Relaxed structures: Co2ZnSn4

In Co2ZnSn4, every Co atom was replaced by Fe or Ni. Each began in the structure of Co2ZnSn4, and the atoms and the lattice relaxed within its symmetry.

Co2ZnSn4 (R-3m), relaxed in PBEsol:
{"group": "R-3m", "cell": {"a": 4.19, "c": 25.847}, "sites": [["Co", "6c", 0, 0, 0.0959], ["Sn", "6c", 0, 0, 0.2007], ["Sn", "6c", 0, 0, 0.391], ["Zn", "3a", 0, 0, 0]]}

Fe2ZnSn4 (R-3m), spin-polarized, not the ground state, relaxed in PBEsol:
{"group": "R-3m", "cell": {"a": 4.217, "c": 26.152}, "sites": [["Fe", "6c", 0, 0, 0.0952], ["Sn", "6c", 0, 0, 0.1999], ["Sn", "6c", 0, 0, 0.3911], ["Zn", "3a", 0, 0, 0]]}

Ni2ZnSn4 (R-3m), relaxed in PBEsol:
{"group": "R-3m", "cell": {"a": 4.251, "c": 25.689}, "sites": [["Ni", "6c", 0, 0, 0.097], ["Sn", "6c", 0, 0, 0.2018], ["Sn", "6c", 0, 0, 0.3884], ["Zn", "3a", 0, 0, 0]]}
